Relaxed structures: B5P3AsSb

In B5P3AsSb, every As atom was replaced by N or Bi. Each began in the structure of B5P3AsSb, and the atoms and the lattice relaxed within its symmetry.

B5P3NSb (R3m), unstable to distortion according to a learned potential, relaxed in PBEsol:
{"group": "R3m", "cell": {"a": 3.203, "c": 39.392}, "sites": [["B", "3a", 0, 0, 0.0116], ["B", "3a", 0, 0, 0.1968], ["B", "3a", 0, 0, 0.3967], ["B", "3a", 0, 0, 0.595], ["B", "3a", 0, 0, 0.7974], ["N", "3a", 0, 0, 0.3568], ["P", "3a", 0, 0, 0.1472], ["P", "3a", 0, 0, 0.5467], ["P", "3a", 0, 0, 0.7477], ["Sb", "3a", 0, 0, 0.9541]]}

B5P3BiSb (R3m), relaxed in PBEsol:
{"group": "R3m", "cell": {"a": 3.429, "c": 42.327}, "sites": [["B", "3a", 0, 0, 0.1973], ["B", "3a", 0, 0, 0.4104], ["B", "3a", 0, 0, 0.5905], ["B", "3a", 0, 0, 0.8035], ["B", "3a", 0, 0, 0.9967], ["Bi", "3a", 0, 0, 0.3538], ["P", "3a", 0, 0, 0.151], ["P", "3a", 0, 0, 0.5451], ["P", "3a", 0, 0, 0.7571], ["Sb", "3a", 0, 0, 0.9446]]}
